Relaxed structures: LiRuF6

In LiRuF6, one Ru atom in 4 was replaced by Co, Re or Ir. All runs used one cell of 32 atoms, in which the atoms and the lattice relaxed.

Co substituting for Ru in LiRuF6 (R-3), 1 in 4, spin-polarized, relaxed in PBE (VASP):
{"group": "R-3", "cell": {"a": 10.467, "c": 13.538}, "sites": [["Co", "3a", 0, 0, 0], ["F", "18f", 0.0041, 0.203, 0.2555], ["F", "18f", 0.0108, 0.7067, 0.2496], ["F", "18f", 0.0251, 0.1502, 0.9241], ["F", "18f", 0.0338, 0.86, 0.4127], ["Li", "3b", 0, 0, 0.5], ["Li", "9d", 0, 0.5, 0.5], ["Ru", "9e", 0, 0.5, 0]]}

Ir substituting for Ru in LiRuF6 (R-3), 1 in 4, spin-polarized, relaxed in PBE (VASP) (doubtful):
{"group": "R-3", "cell": {"a": 10.548, "c": 13.685}, "sites": [["F", "18f", 0.0065, 0.7039, 0.2548], ["F", "18f", 0.0085, 0.2048, 0.253], ["F", "18f", 0.0253, 0.1587, 0.9187], ["F", "18f", 0.0392, 0.8646, 0.4134], ["Ir", "3a", 0, 0, 0], ["Li", "3b", 0, 0, 0.5], ["Li", "9d", 0, 0.5, 0.5], ["Ru", "9e", 0, 0.5, 0]]}
